Relaxed structures: InAl2N2P

In InAl2N2P, every P atom was replaced by As or Sb. Each began in the structure of InAl2N2P, and the atoms and the lattice relaxed within its symmetry.

InAl2N2P (P3m1), relaxed in PBEsol (VASP):
{"group": "P3m1", "cell": {"a": 3.468, "c": 8.742}, "sites": [["Al", "1b", "1/3", "2/3", 0.3085], ["Al", "1c", "2/3", "1/3", 0.6987], ["In", "1a", 0, 0, 0.0009], ["N", "1a", 0, 0, 0.2517], ["N", "1c", "2/3", "1/3", 0.9126], ["P", "1b", "1/3", "2/3", 0.5776]]}

InAl2N2As (P3m1), relaxed in r2SCAN (VASP):
{"group": "P3m1", "cell": {"a": 3.515, "c": 8.884}, "sites": [["Al", "1b", "1/3", "2/3", 0.3034], ["Al", "1c", "2/3", "1/3", 0.7057], ["As", "1b", "1/3", "2/3", 0.5771], ["In", "1a", 0, 0, 0.0004], ["N", "1a", 0, 0, 0.2484], ["N", "1c", "2/3", "1/3", 0.9151]]}

InAl2N2Sb (P3m1), unstable to distortion according to a learned potential, relaxed in PBEsol (VASP):
{"group": "P3m1", "cell": {"a": 3.242, "c": 11.165}, "sites": [["Al", "1b", "1/3", "2/3", 0.2709], ["Al", "1c", "2/3", "1/3", 0.7741], ["In", "1a", 0, 0, 0.0244], ["N", "1a", 0, 0, 0.2207], ["N", "1c", "2/3", "1/3", 0.9422], ["Sb", "1b", "1/3", "2/3", 0.5177]]}

InAl2N2As (P3m1), held on the lattice of InAl2N2P, relaxed in r2SCAN (VASP):
{"group": "P3m1", "cell": {"a": 3.482, "c": 8.703}, "sites": [["Al", "1b", "1/3", "2/3", 0.3025], ["Al", "1c", "2/3", "1/3", 0.705], ["As", "1b", "1/3", "2/3", 0.5761], ["In", "1a", 0, 0, 0.0003], ["N", "1a", 0, 0, 0.2497], ["N", "1c", "2/3", "1/3", 0.9163]]}

InAl2N2As (P3m1), held on the lattice of InAl2N2P, relaxed in PBEsol (VASP):
{"group": "P3m1", "cell": {"a": 3.468, "c": 8.742}, "sites": [["Al", "1b", "1/3", "2/3", 0.2998], ["Al", "1c", "2/3", "1/3", 0.7073], ["As", "1b", "1/3", "2/3", 0.5738], ["In", "1a", 0, 0, 0.0016], ["N", "1a", 0, 0, 0.2495], ["N", "1c", "2/3", "1/3", 0.918]]}
